Relaxed structures: ZrFeRhGa

Biaxial strain was applied to ZrFeRhGa in the (001) plane. Positive strain is tensile. The atoms and the rest of the lattice relaxed, so that the only stress is the imposed one.

ZrFeRhGa (F-43m), relaxed in BLYP (VASP):
{"group": "F-43m", "cell": {"a": 6.289}, "sites": [["Fe", "4d", 0.25, 0.25, 0.75], ["Ga", "4b", 0, 0, 0.5], ["Rh", "4c", 0.25, 0.25, 0.25], ["Zr", "4a", 0, 0, 0]]}

ZrFeRhGa (F-43m), relaxed in MS-PBEl (VASP):
{"group": "F-43m", "cell": {"a": 6.165}, "sites": [["Fe", "4c", 0.25, 0.25, 0.25], ["Ga", "4b", 0, 0, 0.5], ["Rh", "4d", 0.25, 0.25, 0.75], ["Zr", "4a", 0, 0, 0]]}

ZrFeRhGa (F-43m), relaxed in HSEsol (our DFT code):
{"group": "F-43m", "cell": {"a": 6.095}, "sites": [["Fe", "4d", 0.25, 0.25, 0.75], ["Ga", "4b", 0, 0, 0.5], ["Rh", "4c", 0.25, 0.25, 0.25], ["Zr", "4a", 0, 0, 0]]}

ZrFeRhGa (F-43m), relaxed in HSE06 (our DFT code):
{"group": "F-43m", "cell": {"a": 6.148}, "sites": [["Fe", "4c", 0.25, 0.25, 0.25], ["Ga", "4b", 0, 0, 0.5], ["Rh", "4d", 0.25, 0.25, 0.75], ["Zr", "4a", 0, 0, 0]]}

ZrFeRhGa (F-43m), -0.75% biaxial strain in the (001) plane, relaxed in r2SCAN (our DFT code):
{"group": "I-4m2", "cell": {"a": 4.317, "c": 6.191}, "sites": [["Fe", "2d", 0, 0.5, 0.75], ["Ga", "2b", 0, 0, 0.5], ["Rh", "2c", 0, 0.5, 0.25], ["Zr", "2a", 0, 0, 0]]}

ZrFeRhGa (F-43m), -0.75% biaxial strain in the (001) plane, relaxed in PBEsol (our DFT code):
{"group": "I-4m2", "cell": {"a": 4.29, "c": 6.156}, "sites": [["Fe", "2d", 0, 0.5, 0.75], ["Ga", "2b", 0, 0, 0.5], ["Rh", "2c", 0, 0.5, 0.25], ["Zr", "2a", 0, 0, 0]]}

ZrFeRhGa (F-43m), -0.75% biaxial strain in the (001) plane, relaxed in BLYP (VASP):
{"group": "I-4m2", "cell": {"a": 4.414, "c": 6.333}, "sites": [["Fe", "2d", 0, 0.5, 0.75], ["Ga", "2b", 0, 0, 0.5], ["Rh", "2c", 0, 0.5, 0.25], ["Zr", "2a", 0, 0, 0]]}

ZrFeRhGa (F-43m), -0.75% biaxial strain in the (001) plane, relaxed in MS-PBEl (VASP):
{"group": "I-4m2", "cell": {"a": 4.327, "c": 6.204}, "sites": [["Fe", "2d", 0, 0.5, 0.75], ["Ga", "2b", 0, 0, 0.5], ["Rh", "2c", 0, 0.5, 0.25], ["Zr", "2a", 0, 0, 0]]}

ZrFeRhGa (F-43m), -0.75% biaxial strain in the (001) plane, relaxed in HSEsol (our DFT code):
{"group": "I-4m2", "cell": {"a": 4.277, "c": 6.132}, "sites": [["Fe", "2d", 0, 0.5, 0.75], ["Ga", "2b", 0, 0, 0.5], ["Rh", "2c", 0, 0.5, 0.25], ["Zr", "2a", 0, 0, 0]]}

ZrFeRhGa (F-43m), -0.75% biaxial strain in the (001) plane, relaxed in HSE06 (our DFT code):
{"group": "I-4m2", "cell": {"a": 4.315, "c": 6.185}, "sites": [["Fe", "2d", 0, 0.5, 0.75], ["Ga", "2b", 0, 0, 0.5], ["Rh", "2c", 0, 0.5, 0.25], ["Zr", "2a", 0, 0, 0]]}

ZrFeRhGa (F-43m), +0.75% biaxial strain in the (001) plane, relaxed in r2SCAN (our DFT code):
{"group": "I-4m2", "cell": {"a": 4.383, "c": 6.115}, "sites": [["Fe", "2d", 0, 0.5, 0.75], ["Ga", "2b", 0, 0, 0.5], ["Rh", "2c", 0, 0.5, 0.25], ["Zr", "2a", 0, 0, 0]]}

ZrFeRhGa (F-43m), +0.75% biaxial strain in the (001) plane, relaxed in PBEsol (our DFT code):
{"group": "I-4m2", "cell": {"a": 4.355, "c": 6.073}, "sites": [["Fe", "2d", 0, 0.5, 0.75], ["Ga", "2b", 0, 0, 0.5], ["Rh", "2c", 0, 0.5, 0.25], ["Zr", "2a", 0, 0, 0]]}

ZrFeRhGa (F-43m), +0.75% biaxial strain in the (001) plane, relaxed in BLYP (VASP):
{"group": "I-4m2", "cell": {"a": 4.48, "c": 6.248}, "sites": [["Fe", "2c", 0, 0.5, 0.25], ["Ga", "2b", 0, 0, 0.5], ["Rh", "2d", 0, 0.5, 0.75], ["Zr", "2a", 0, 0, 0]]}

ZrFeRhGa (F-43m), +0.75% biaxial strain in the (001) plane, relaxed in MS-PBEl (VASP):
{"group": "I-4m2", "cell": {"a": 4.392, "c": 6.127}, "sites": [["Fe", "2d", 0, 0.5, 0.75], ["Ga", "2b", 0, 0, 0.5], ["Rh", "2c", 0, 0.5, 0.25], ["Zr", "2a", 0, 0, 0]]}

ZrFeRhGa (F-43m), +0.75% biaxial strain in the (001) plane, relaxed in HSEsol (our DFT code):
{"group": "I-4m2", "cell": {"a": 4.342, "c": 6.061}, "sites": [["Fe", "2d", 0, 0.5, 0.75], ["Ga", "2b", 0, 0, 0.5], ["Rh", "2c", 0, 0.5, 0.25], ["Zr", "2a", 0, 0, 0]]}

ZrFeRhGa (F-43m), +0.75% biaxial strain in the (001) plane, relaxed in HSE06 (our DFT code):
{"group": "I-4m2", "cell": {"a": 4.38, "c": 6.114}, "sites": [["Fe", "2d", 0, 0.5, 0.75], ["Ga", "2b", 0, 0, 0.5], ["Rh", "2c", 0, 0.5, 0.25], ["Zr", "2a", 0, 0, 0]]}

ZrFeRhGa (F-43m), +1.5% biaxial strain in the (001) plane, relaxed in r2SCAN (our DFT code):
{"group": "I-4m2", "cell": {"a": 4.415, "c": 6.081}, "sites": [["Fe", "2c", 0, 0.5, 0.25], ["Ga", "2b", 0, 0, 0.5], ["Rh", "2d", 0, 0.5, 0.75], ["Zr", "2a", 0, 0, 0]]}

ZrFeRhGa (F-43m), +1.5% biaxial strain in the (001) plane, relaxed in PBEsol (our DFT code):
{"group": "I-4m2", "cell": {"a": 4.387, "c": 6.036}, "sites": [["Fe", "2d", 0, 0.5, 0.75], ["Ga", "2b", 0, 0, 0.5], ["Rh", "2c", 0, 0.5, 0.25], ["Zr", "2a", 0, 0, 0]]}

ZrFeRhGa (F-43m), +1.5% biaxial strain in the (001) plane, relaxed in BLYP (VASP):
{"group": "I-4m2", "cell": {"a": 4.514, "c": 6.21}, "sites": [["Fe", "2d", 0, 0.5, 0.75], ["Ga", "2b", 0, 0, 0.5], ["Rh", "2c", 0, 0.5, 0.25], ["Zr", "2a", 0, 0, 0]]}

ZrFeRhGa (F-43m), +1.5% biaxial strain in the (001) plane, relaxed in MS-PBEl (VASP):
{"group": "I-4m2", "cell": {"a": 4.425, "c": 6.091}, "sites": [["Fe", "2c", 0, 0.5, 0.25], ["Ga", "2b", 0, 0, 0.5], ["Rh", "2d", 0, 0.5, 0.75], ["Zr", "2a", 0, 0, 0]]}

ZrFeRhGa (F-43m), +1.5% biaxial strain in the (001) plane, relaxed in HSEsol (our DFT code):
{"group": "I-4m2", "cell": {"a": 4.374, "c": 6.028}, "sites": [["Fe", "2d", 0, 0.5, 0.75], ["Ga", "2b", 0, 0, 0.5], ["Rh", "2c", 0, 0.5, 0.25], ["Zr", "2a", 0, 0, 0]]}

ZrFeRhGa (F-43m), +1.5% biaxial strain in the (001) plane, relaxed in HSE06 (our DFT code):
{"group": "I-4m2", "cell": {"a": 4.412, "c": 6.081}, "sites": [["Fe", "2c", 0, 0.5, 0.25], ["Ga", "2b", 0, 0, 0.5], ["Rh", "2d", 0, 0.5, 0.75], ["Zr", "2a", 0, 0, 0]]}

ZrFeRhGa (F-43m), +1.5% biaxial strain in the (001) plane, other dimensions held, relaxed in r2SCAN (our DFT code):
{"group": "I-4m2", "cell": {"a": 4.415, "c": 6.152}, "sites": [["Fe", "2c", 0, 0.5, 0.25], ["Ga", "2b", 0, 0, 0.5], ["Rh", "2d", 0, 0.5, 0.75], ["Zr", "2a", 0, 0, 0]]}

ZrFeRhGa (F-43m), +1.5% biaxial strain in the (001) plane, other dimensions held, relaxed in PBEsol (our DFT code):
{"group": "I-4m2", "cell": {"a": 4.387, "c": 6.113}, "sites": [["Fe", "2d", 0, 0.5, 0.75], ["Ga", "2b", 0, 0, 0.5], ["Rh", "2c", 0, 0.5, 0.25], ["Zr", "2a", 0, 0, 0]]}

ZrFeRhGa (F-43m), +1.5% biaxial strain in the (001) plane, other dimensions held, relaxed in BLYP (VASP):
{"group": "I-4m2", "cell": {"a": 4.514, "c": 6.289}, "sites": [["Fe", "2d", 0, 0.5, 0.75], ["Ga", "2b", 0, 0, 0.5], ["Rh", "2c", 0, 0.5, 0.25], ["Zr", "2a", 0, 0, 0]]}

ZrFeRhGa (F-43m), +1.5% biaxial strain in the (001) plane, other dimensions held, relaxed in MS-PBEl (VASP):
{"group": "I-4m2", "cell": {"a": 4.425, "c": 6.165}, "sites": [["Fe", "2c", 0, 0.5, 0.25], ["Ga", "2b", 0, 0, 0.5], ["Rh", "2d", 0, 0.5, 0.75], ["Zr", "2a", 0, 0, 0]]}

ZrFeRhGa (F-43m), +1.5% biaxial strain in the (001) plane, other dimensions held, relaxed in HSEsol (our DFT code):
{"group": "I-4m2", "cell": {"a": 4.374, "c": 6.095}, "sites": [["Fe", "2d", 0, 0.5, 0.75], ["Ga", "2b", 0, 0, 0.5], ["Rh", "2c", 0, 0.5, 0.25], ["Zr", "2a", 0, 0, 0]]}

ZrFeRhGa (F-43m), +1.5% biaxial strain in the (001) plane, other dimensions held, relaxed in HSE06 (our DFT code):
{"group": "I-4m2", "cell": {"a": 4.412, "c": 6.148}, "sites": [["Fe", "2c", 0, 0.5, 0.25], ["Ga", "2b", 0, 0, 0.5], ["Rh", "2d", 0, 0.5, 0.75], ["Zr", "2a", 0, 0, 0]]}
